Monoclinic Re2SiGe from first principles

The starting structure is that of CoSi (P2_13), with half of the Si replaced by Ge and Co replaced by Re in one ordered arrangement.

How was it computed?
PBEsol: plane-wave DFT (VASP), gave the structure
PET-OMAD-S: machine-learned potential, relaxed for itself

Computing times, on virtual CPUs of a shared server
Method | k-points | One run
PBEsol (VASP) | 8×8×8 | 3.1 min on 4 CPUs
PET-OMAD-S | n/a | under 1 s on 1 CPU
One run is the wall time to compute the 8-atom cell from scratch, at fixed geometry with those k-points, plus any analysis of its bands, orbitals and charges, which differs between methods.

The density of states is a broadened average over interpolated bands, and can be 20% or more from the value at the Fermi level itself. The k-mesh alone can make changes of about 3% in the density of states, so its trend here is hardly resolved.

Where are the atoms?
The crystal is monoclinic (P21). Its primitive cell in extended XYZ format, in Å:
8
Lattice="4.8305 0 -0.0348 0 4.8241 0 -0.0348 0 4.824" pbc="T T T"
Si 1.97 3.165 0.736
Si 2.826 0.753 4.054
Ge 0.44 4.079 3.164
Ge 4.355 1.667 1.625
Re 1.86 0.642 1.734
Re 0.547 1.763 4.185
Re 2.936 3.054 3.055
Re 4.248 4.175 0.604

What does the calculation predict?
Property | Method and value
Formation energy (eV/atom) | PBEsol gives −0.123, PET-OMAD-S gives −0.139
Volume per atom (Å³) | PBEsol gives 14.05, PET-OMAD-S gives 14.01
Bulk modulus (GPa) | PET-OMAD-S gives 237
Density of states at E_F (states/eV per atom) | PBEsol gives 0.69

It has no band gap in PBEsol, and the states at the Fermi level are mainly Re d.

What is known of its stability?
At 0 K, PET-OMAD-S finds no imaginary vibration in a supercell of 64 atoms.